Relaxed structures: VSiGe

In VSiGe, every Si atom was replaced by Ga, Sn or Pb. Each began in the structure of VSiGe, and the atoms and the lattice relaxed within its symmetry.

VSiGe (P3112), relaxed in PBEsol (VASP):
{"group": "P3_112", "cell": {"a": 4.639, "c": 6.434}, "sites": [["Ge", "3a", 0.3299, 0.1649, 0], ["Si", "3a", 0.1645, 0.3291, "2/3"], ["V", "3a", 0.0049, 0.5025, 0]]}

VGaGe (P3112), held on the lattice of VSiGe, relaxed in PBEsol (VASP):
{"group": "P3_112", "cell": {"a": 4.639, "c": 6.434}, "sites": [["Ga", "3a", 0.1759, 0.3518, "2/3"], ["Ge", "3a", 0.3227, 0.1613, 0], ["V", "3a", 0.5119, 0.0237, "2/3"]]}
